Relaxed structures: Ta2Nb

The outermost plane of Ta on both faces of a (10-10) film of Ta2Nb was replaced by V, Cr or Zr. The film has 9 atoms in its cell. They relaxed, at the in-plane lattice that an earlier step gave it.

A (10-10) film of Ta2Nb, about 12 Å thick ({211} on the underlying cubic axes), relaxed in PBEsol (VASP):
9
Lattice="2.8487 0 0 0 4.6287 0 0 0 23.7071" pbc="T T F"
Ta 1.826 0 6.687
Nb 0.033 2.314 7.828
Ta 0.899 0 9.172
Ta 1.929 2.314 10.526
Nb 0 0 11.854
Ta 0.92 2.314 13.181
Ta 1.95 0 14.535
Nb 2.815 2.314 15.879
Ta 1.023 0 17.02

A (10-10) film of Ta2Nb, about 12 Å thick ({211} on the underlying cubic axes), with V for the outermost Ta, spin-polarized, relaxed in PBEsol (VASP):
9
Lattice="2.8487 0 0 0 4.6287 0 0 0 23.3397" pbc="T T F"
V 1.876 0 6.665
Nb 2.814 2.314 7.675
Ta 0.89 0 8.975
Ta 1.916 2.314 10.346
Nb 0 0 11.67
Ta 0.933 2.314 12.994
Ta 1.958 0 14.365
Nb 0.035 2.314 15.665
V 0.972 0 16.675

A (10-10) film of Ta2Nb, about 12 Å thick ({211} on the underlying cubic axes), with Cr for the outermost Ta, spin-polarized, relaxed in PBEsol (VASP):
9
Lattice="2.8487 0 0 0 4.6287 0 0 0 23.3397" pbc="T T F"
Cr 1.888 0 6.733
Nb 2.833 2.314 7.662
Ta 0.895 0 8.991
Ta 1.926 2.314 10.33
Nb 0 0 11.67
Ta 0.922 2.314 13.01
Ta 1.953 0 14.348
Nb 0.016 2.314 15.678
Cr 0.961 0 16.606

A (10-10) film of Ta2Nb, about 12 Å thick ({211} on the underlying cubic axes), with Zr for the outermost Ta, relaxed in PBEsol (VASP):
9
Lattice="2.8487 0 0 0 4.6287 0 0 0 23.3397" pbc="T T F"
Zr 1.889 0 6.304
Nb 0.066 2.314 7.683
Ta 0.89 0 8.976
Ta 1.941 2.314 10.339
Nb 0 0 11.67
Ta 0.908 2.314 13.001
Ta 1.958 0 14.364
Nb 2.782 2.314 15.657
Zr 0.96 0 17.035
